Relaxed structures: In2Ge2O7

In In2Ge2O7, one Ge atom in 6 was replaced by Pd or Pt. All runs used one cell of 33 atoms, in which the atoms and the lattice relaxed.

In2Ge2O7 (C2/m), relaxed in r2SCAN0+SOC:
{"group": "C2/m", "cell": {"a": 6.649, "b": 8.761, "c": 4.915, "beta": 102.57}, "sites": [["Ge", "4i", 0.2335, 0, 0.4067], ["In", "4g", 0, 0.3076, 0], ["O", "2c", 0, 0, 0.5], ["O", "4i", 0.0917, 0.5, 0.2738], ["O", "8j", 0.2391, 0.1646, 0.2104]]}

Pd substituting for Ge in In2Ge2O7 (C2/m), 1 in 6, relaxed in PBEsol:
33
Lattice="5.5212 0 4.8208 4.2634 -4.5527 -4.7328 4.2634 4.5527 -4.7328" pbc="T T T"
O 7.992 0 -7.796
Pd 9.907 0 -7.785
Ge 6.567 0 -6.769
O 10.349 0 -5.917
O 6.265 -1.445 -5.795
O 6.265 1.445 -5.795
In 7.533 -2.736 -4.693
In 4.29 -1.713 -4.672
In 4.29 1.713 -4.672
In 7.533 2.736 -4.693
O 8.924 -1.539 -3.641
O 8.924 1.538 -3.641
O 5.748 -2.628 -3.458
O 5.748 2.628 -3.458
O 10.947 0 -3.324
O 4.348 0 -3.248
Ge 8.775 0 -2.769
O 7.008 0 -2.639
Ge 5.474 0 -1.879
O 2.565 0 -1.078
O 9.334 0 -1.091
O 8.489 -3.057 -0.916
O 5.179 -1.428 -0.888
O 5.179 1.428 -0.888
O 8.489 3.057 -0.916
In 6.535 -2.78 0.054
In 6.535 2.779 0.054
O 7.87 -1.534 1.118
O 7.87 1.534 1.118
O 3.364 0 1.415
O 5.887 0 2.005
Ge 7.67 0 2.005
Ge 4.414 0 2.905

Pd substituting for Ge in In2Ge2O7 (C2/m), 1 in 6, relaxed in r2SCAN:
33
Lattice="5.544 0 4.7912 4.3057 -4.5345 -4.7321 4.3057 4.5345 -4.7321" pbc="T T T"
O 8.08 0 -7.795
Pd 9.997 0 -7.796
Ge 6.647 0 -6.788
O 10.375 0 -5.919
O 6.343 -1.431 -5.813
O 6.343 1.431 -5.813
In 7.597 -2.719 -4.705
In 4.327 -1.704 -4.678
In 4.327 1.704 -4.678
In 7.597 2.719 -4.705
O 8.982 -1.511 -3.652
O 8.982 1.511 -3.652
O 5.798 -2.612 -3.486
O 5.798 2.612 -3.486
O 11.075 0 -3.372
O 4.433 0 -3.27
Ge 8.804 0 -2.769
O 7.076 0 -2.518
Ge 5.499 0 -1.877
O 2.604 0 -1.106
O 9.445 0 -1.136
O 8.539 -3.056 -0.941
O 5.202 -1.42 -0.89
O 5.202 1.419 -0.89
O 8.539 3.056 -0.941
In 6.569 -2.774 0.037
In 6.569 2.774 0.037
O 7.913 -1.505 1.071
O 7.913 1.505 1.071
O 3.388 0 1.412
O 5.922 0 2.01
Ge 7.688 0 1.973
Ge 4.443 0 2.879

Pd substituting for Ge in In2Ge2O7 (C2/m), 1 in 6, relaxed in r2SCAN0+SOC:
33
Lattice="5.5048 0 4.7495 4.2889 -4.4995 -4.7065 4.2889 4.4995 -4.7065" pbc="T T T"
Pd 9.953 0 -7.758
O 8.062 0 -7.716
Ge 6.616 0 -6.76
O 10.339 0 -5.916
O 6.323 -1.416 -5.789
O 6.323 1.416 -5.789
In 7.557 -2.696 -4.693
In 4.307 -1.687 -4.656
In 4.307 1.686 -4.656
In 7.557 2.696 -4.693
O 8.925 -1.485 -3.653
O 8.925 1.485 -3.653
O 5.764 -2.608 -3.489
O 5.764 2.608 -3.489
O 11.032 0 -3.386
O 4.447 0 -3.273
Ge 8.752 0 -2.76
O 7.061 0 -2.409
Ge 5.462 0 -1.866
O 9.435 0 -1.16
O 2.617 0 -1.123
O 8.486 -3.037 -0.941
O 5.166 -1.408 -0.887
O 5.166 1.408 -0.887
O 8.486 3.037 -0.941
In 6.525 -2.75 0.028
In 6.525 2.75 0.028
O 7.861 -1.478 1.04
O 7.861 1.478 1.04
O 3.354 0 1.399
Ge 7.622 0 1.945
O 5.879 0 2.022
Ge 4.394 0 2.854

Pt substituting for Ge in In2Ge2O7 (C2/m), 1 in 6, relaxed in PBEsol:
33
Lattice="5.4982 0.0605 4.9575 4.2715 -4.3964 -4.9502 4.3658 4.4858 -4.9482" pbc="T T T"
Pt 9.977 -0.105 -7.885
O 8.217 -0.746 -7.554
Ge 6.66 -0.123 -6.969
O 6.162 -1.536 -6.012
O 10.218 0.254 -5.98
O 6.506 1.305 -5.987
In 7.664 2.776 -5.065
In 7.549 -2.637 -4.857
O 5.625 3.354 -4.681
O 5.647 -2.887 -3.861
O 8.825 -1.289 -3.767
O 8.99 1.722 -3.765
O 4.566 0.094 -3.574
O 11.212 0.121 -3.485
Ge 8.629 0.228 -2.869
O 6.939 0.513 -2.56
Ge 5.332 0.142 -1.954
O 3.072 0.083 -1.411
O 9.403 0.153 -1.278
O 8.448 -2.892 -1
O 5.259 -1.351 -1.01
O 8.404 3.065 -1.038
O 5.162 1.55 -0.874
In 9.784 -1.566 0
In 9.813 1.827 0.006
In 6.537 -2.631 0.145
In 6.498 2.895 0.099
O 7.859 1.573 1.026
O 7.944 -1.418 1.132
O 3.327 0.016 1.563
Ge 7.697 0.118 1.997
O 5.944 0.019 2.198
Ge 4.424 0.032 3.024
